Crystal record: RuNi12Ga3 (P4/mmm)

The starting structure is a calculated one from the Alexandria database (agm005877632).

r2SCAN: meta-GGA DFT (VASP), gave the structure
PBEsol: plane-wave DFT (VASP), relaxed for itself
MACE-MPA-0: machine-learned potential, relaxed for itself

Computing times, on virtual CPUs of a shared Intel Xeon server
Method | k-points | One run
r2SCAN (VASP) | 9×9×2 | not given
r2SCAN (GPAW) | 9×9×2 | 33 min on 8 CPUs
PBEsol (VASP) | 9×9×2 | not given
MS-PBEl (VASP) | 9×9×2 | not given
MACE-MPA-0 | n/a | under 1 s on 1 CPU
PBEsol+DMFT (w2dynamics) | 10×10×2 | not given
One run is the wall time to compute the 16-atom cell from scratch, at fixed geometry with those k-points, plus any analysis of its bands, orbitals and charges, which differs between methods. DMFT's k-points and times are for primitive cells, which can have fewer atoms, and one run covers its bands and all the iterations of its loop.

r2SCAN tends to overstate a metal's moments. The density of states is a broadened average over interpolated bands, and can be 20% or more from the value at the Fermi level itself. The spins were started parallel, and another order may lie lower.

Property | r2SCAN | PBEsol | MACE-MPA-0
Formation energy (eV/atom) | −0.193 | −0.223 | −0.195
Spin moment per atom (μB) | 0.37 | 0.05 | n/a
Volume per atom (Å³) | 11.18 | 11.01 | 11.54
Bulk modulus (GPa) | n/a | n/a | 184
Density of states within 0.4 eV of E_F (states/eV per atom) | 0.73 | 1.15 | n/a

It has no band gap in r2SCAN, and the states at the Fermi level are mainly Ni d. Dynamical mean-field theory (PBEsol+DMFT in w2dynamics; U = 8.5 eV and J = 0.93 eV on Ni d; U = 4.7 eV and J = 0.62 eV on Ru d) describes the paramagnet at 600 K. Such results depend on U and J. The paramagnet is a Fermi liquid. It has a mass enhancement of 1.7 and no large unscreened d moment.

At 0 K, MACE-MPA-0 finds no imaginary vibration in a supercell of 64 atoms.

The crystal is tetragonal (P4/mmm). Its primitive cell in fractional coordinates:
a, b, c = 3.56, 3.56, 14.123 Å; α, β, γ = 90°, 90°, 90°
Ni 0 0 0
Ni 0 0 0.5
Ni 0 0 0.2506
Ni 0 0 0.7494
Ni 0 0.5 0.1265
Ni 0 0.5 0.8735
Ni 0.5 0 0.1265
Ni 0.5 0 0.8735
Ni 0 0.5 0.3756
Ni 0 0.5 0.6244
Ni 0.5 0 0.3756
Ni 0.5 0 0.6244
Ga 0.5 0.5 0.5
Ga 0.5 0.5 0.2533
Ga 0.5 0.5 0.7467
Ru 0.5 0.5 0